Relaxed structures: Sc2PbSnO6

One point defect at a time was put into Sc2PbSnO6: Sc vacancy (site 1 of 2); Sc vacancy (site 2 of 2); H interstitial. The perfect cell has 30 atoms. Its lattice was held, and the atoms relaxed.

A neutral Sc vacancy (site 1 of 2) in Sc2PbSnO6 (R3), 30-atom cell, relaxed in PBEsol (Quantum ESPRESSO):
29
Lattice="2.7635 -4.7865 0 2.7635 4.7865 0 0 0 14.6538" pbc="T T T"
Sn 0 0 0.385
Sc 2.763 1.595 0.664
O 3.775 0.039 1.544
O 0.909 1.498 1.544
O 3.606 3.25 1.544
Pb 2.763 -1.595 2.576
O 1.832 -2.84 4.215
O 4.307 -1.78 4.215
O 2.152 -0.167 4.215
Sn 2.763 1.595 4.932
Sc 2.763 -1.595 5.603
O 3.4 0.198 6.572
O 1.235 1.742 6.572
O 3.655 2.846 6.572
Pb 0 0 7.235
Sc 2.763 1.595 8.133
O 1.78 0.015 9.083
O 4.624 1.534 9.083
O 1.886 3.237 9.083
Sn 2.763 -1.595 10.033
Sc 0 0 10.521
O 3.154 -3.068 11.472
O 1.293 -1.197 11.472
O 3.844 -0.521 11.472
Pb 2.763 1.595 12.096
Sc 2.763 -1.595 13.154
O 1.851 0.076 13.999
O 4.536 1.565 13.999
O 1.904 3.146 13.999

A neutral Sc vacancy (site 2 of 2) in Sc2PbSnO6 (R3), 30-atom cell, spin-polarized, relaxed in PBEsol (Quantum ESPRESSO):
29
Lattice="2.7635 -4.7865 0 2.7635 4.7865 0 0 0 14.6538" pbc="T T T"
Sn 0 0 0.206
Sc 2.763 1.595 0.696
O 4.057 0.393 1.684
O 1.076 1.077 1.684
O 3.158 3.317 1.684
Pb 2.763 -1.595 2.289
Sc 0 0 3.291
O 1.895 -3.118 4.215
O 4.516 -1.586 4.215
O 1.879 -0.082 4.215
Sn 2.763 1.595 5.069
Sc 2.763 -1.595 5.626
O 3.411 0.152 6.511
O 1.189 1.756 6.511
O 3.69 2.878 6.511
Pb 0 0 7.742
Sc 2.763 1.595 8.086
O 1.793 -3.102 9.013
O 4.553 -1.683 9.013
O 1.944 -0.002 9.013
Sn 2.763 -1.595 9.994
O 3.541 -2.856 11.54
O 1.283 -1.639 11.54
O 3.466 -0.292 11.54
Pb 2.763 1.595 12.009
Sc 2.763 -1.595 13.059
O 1.883 0.113 13.947
O 4.487 1.574 13.947
O 1.92 3.099 13.947

A neutral H interstitial in Sc2PbSnO6 (R3), 30-atom cell, relaxed in PBEsol (Quantum ESPRESSO):
31
Lattice="2.7635 -4.7865 0 2.7635 4.7865 0 0 0 14.6538" pbc="T T T"
Sc 2.799 1.5 0.635
O 4.147 0.298 1.64
O 1.154 0.812 1.648
Pb 2.987 -1.657 1.981
O 3.151 2.957 2.114
H 3.518 2.356 2.843
Sc 5.49 0.016 3.242
O 4.488 1.654 4.161
O 4.44 -1.524 4.265
O 1.718 -0.01 4.306
Sn 2.65 1.618 5.15
Sc 2.672 -1.558 5.516
O 3.094 0.126 6.589
O 1.187 2.025 6.597
O 3.78 2.684 6.576
Pb 5.459 0.017 7.092
Sc 2.734 1.605 8.149
O 1.805 0.041 9.131
O 4.576 1.547 9.128
O 1.885 3.221 9.128
Sn 2.764 -1.597 9.984
Sc 0.023 -0.001 10.425
O 3.158 -3.087 11.459
O 1.315 -1.161 11.458
O 3.901 -0.529 11.479
Pb 2.799 1.558 11.962
Sc 2.816 -1.586 12.994
O 2.172 0.1 13.903
O 1.727 -2.95 14.059
O 4.461 -1.817 14.245
Sn 2.795 -4.716 14.608
